Relaxed structures: ZrW2TiSi4

Shear strain was applied to ZrW2TiSi4 between [010] and [001]. The strain is the decrease of the right angle between them, in hundredths of a radian. Indices refer to the conventional cell of the ordered crystal (Pm). Only the atoms relaxed in the strained cells.

ZrW2TiSi4 (Pm), relaxed in PBEsol (VASP):
{"group": "Pm", "cell": {"a": 4.895, "b": 3.948, "c": 6.14, "beta": 91.09}, "sites": [["Si", "1a", 0.1405, 0, 0.4697], ["Si", "1a", 0.3642, 0, 0.9441], ["Si", "1b", 0.6445, 0.5, 0.0321], ["Si", "1b", 0.8516, 0.5, 0.5559], ["Ti", "1b", 0.3643, 0.5, 0.6739], ["W", "1a", 0.6333, 0, 0.3258], ["W", "1a", 0.8629, 0, 0.8214], ["Zr", "1b", 0.1388, 0.5, 0.1771]]}

ZrW2TiSi4 (Pm), +1.5% shear strain between [010] and [001], relaxed in PBEsol (VASP):
8
Lattice="-0.0007 -0.0928 4.8939 3.9483 0.0296 0 0.046 6.1397 -0.0001" pbc="T T T"
Zr 1.985 1.089 0.679
Si 3.969 2.9 0.687
Ti 2.006 4.118 1.783
Si 0.045 5.763 1.783
W 0.018 1.942 3.099
Si 1.97 0.152 3.154
Si 2.002 3.349 4.168
W 3.981 4.993 4.223

ZrW2TiSi4 (Pm), +3% shear strain between [010] and [001], relaxed in PBEsol (VASP):
8
Lattice="-0.0014 -0.0928 4.8939 3.9483 0.0592 0 0.0921 6.1397 -0.0001" pbc="T T T"
Zr 1.996 1.103 0.677
Si 3.99 2.93 0.687
Ti 2.039 4.132 1.784
Si 0.089 5.763 1.783
W 0.035 1.944 3.098
Si 1.965 0.165 3.153
Si 2.03 3.365 4.169
W 4.013 5.022 4.224

ZrW2TiSi4 (Pm), +4.5% shear strain between [010] and [001], relaxed in PBEsol (VASP):
8
Lattice="-0.0021 -0.0928 4.8939 3.9483 0.0888 0 0.1381 6.1397 -0.0001" pbc="T T T"
Zr 2.007 1.117 0.675
Si 4.01 2.96 0.686
Ti 2.071 4.145 1.785
Si 0.134 5.763 1.785
W 0.053 1.948 3.096
Si 1.96 0.177 3.153
Si 2.057 3.381 4.17
W 4.045 5.052 4.227
